Crystal record: VPdSi (P4/nmm)

This crystal was modelled from TiPdSi (P4/nmm; itself made from PdNiGe by substitution) by replacing Ti by V.

The geometry is from PBEsol (420 eV cutoff) under symmetry constraints. Values from the machine-learned potential MACE-MPA-0 follow a separate relaxation.

Computing times, on virtual CPUs of a shared Intel Xeon (Granite Rapids) server
Method | k-points | One run
PBEsol | 11×11×5 | 32 s on 1 CPU
MACE-MPA-0 | n/a | under 1 s on 1 CPU
One run is the wall time to compute the 6-atom cell from scratch, at fixed geometry with those k-points, plus any analysis of its bands, orbitals and charges, which differs between methods.

A machine-learned potential finds that this structure, once disturbed, distorts and gains at least 18 meV per atom. The plasma energy is the unscreened one, from the bands' slopes on the Fermi surface, which was sampled on a fine grid of its own, and not on the k-mesh. It is not the plasmon's energy, which is shifted by transitions between bands. Among metals that have been measured, Drude fits to optical data mostly come within 10% of such values for simple and noble metals. They are up to about 40% lower for transition metals and their compounds, and lower still for strongly correlated ones. The mean over directions is a root mean square, and can be far from the value in any one direction: here the values in the basal plane and along c differ by a factor of up to 2.2. The product ρλ of resistivity and mean free path follows from the Fermi surface alone, which was sampled on a fine grid of its own, and not on the k-mesh. It assumes one mean free path λ for all electrons, and gives neither ρ nor λ by itself. The smaller it is, the less resistivity a thin film's or wire's surfaces add. As a guide to real films it is rough: among metals that have been measured, fits to resistivity against thickness match it for some, and are larger for most, at times tenfold. The mean over directions is a harmonic one, and can be far from the value in any one direction: here the values in the basal plane and along c differ by a factor of up to 4.1.

The crystal is tetragonal (P4/nmm). Its primitive cell in extended XYZ format, in Å:
6
Lattice="3.3454 0 0 0 3.3454 0 0 0 7.5431" pbc="T T T"
Si 1.673 1.673 0
Si 0 0 0
V 1.673 0 1.882
V 0 1.673 5.661
Pd 1.673 0 4.519
Pd 0 1.673 3.024

Property | PBEsol | MACE-MPA-0
Formation energy (eV/atom) | −0.165 | −0.152
Volume per atom (Å³) | 14.07 | 14.19
Drude plasma energy (mean over directions), in eV | 4.04 | n/a
Resistivity times mean free path, ρλ (mean over directions), in 10⁻¹⁶ Ω m² | 10.09 | n/a

It has no band gap in PBEsol, and the states at the Fermi level are mainly V d.

At 0 K, PBEsol finds it unstable against strain.